Fe2Pt5Ni3 (C2/m)

Fe2Pt5Ni3 was built from Co2Pt5Ni3 (C2/m) by replacing Co by Fe.

Method
PBEsol: plane-wave DFT (VASP), gave the structure
PET-OMat-S: machine-learned potential, relaxed for itself
r2SCAN: meta-GGA DFT (VASP), at the PBEsol geometry

Computing times, on virtual CPUs of a shared AMD EPYC server
Method | k-points | One run
PBEsol (VASP) | 10×10×4 | not given
r2SCAN (VASP) | 10×10×4 | not given
PET-OMat-S | n/a | under 1 s on 1 CPU
PBEsol+DMFT (w2dynamics) | 10×10×4 | 11 min on 16 CPUs
One run is the wall time to compute the 10-atom cell from scratch, at fixed geometry with those k-points, plus any analysis of its bands, orbitals and charges, which differs between methods. DMFT's k-points and times are for primitive cells, which can have fewer atoms, and one run covers its bands and all the iterations of its loop.

The density of states is a broadened average over interpolated bands, and can be 20% or more from the value at the Fermi level itself. The spins were started parallel, and another order may lie lower.

Structure
Monoclinic, C2/m (No. 12), with a = 8.164 Å, b = 3.803 Å, c = 8.421 Å, β = 92.4°
Fe 4i (0.399, 0, 0.200)
Ni 2a (0, 0, 0), 4i (0.199, 0, 0.599)
Pt 2d (0, 1/2, 1/2), 4i (0.099, 0, 0.300), 4i (0.700, 0, 0.100)

Properties
Property | PBEsol | PET-OMat-S | r2SCAN
Formation energy (eV/atom) | −0.178 | −0.197 | n/a
Spin moment per atom (μB) | 0.97 | n/a | 1.09
Volume per atom (Å³) | 13.06 | 13.20 | n/a
Bulk modulus (GPa) | n/a | 203 | n/a
Density of states within 0.4 eV of E_F (states/eV per atom) | 1.05 | n/a | 0.73

It has no band gap in PBEsol, and the states at the Fermi level are mainly Ni d and Pt d. Dynamical mean-field theory (PBEsol+DMFT in w2dynamics; U = 6.6 eV and J = 0.82 eV on Fe d; U = 8.5 eV and J = 0.93 eV on Ni d) describes the paramagnet at 600 K. Such results depend on U and J. The paramagnet is a bad metal, in which d electrons of Fe scatter too strongly to form quasiparticles, so it has no mass enhancement. It has unscreened d moments of up to 2.7 μB.

Stability
At 0 K, PET-OMat-S finds no imaginary vibration in a supercell of 80 atoms.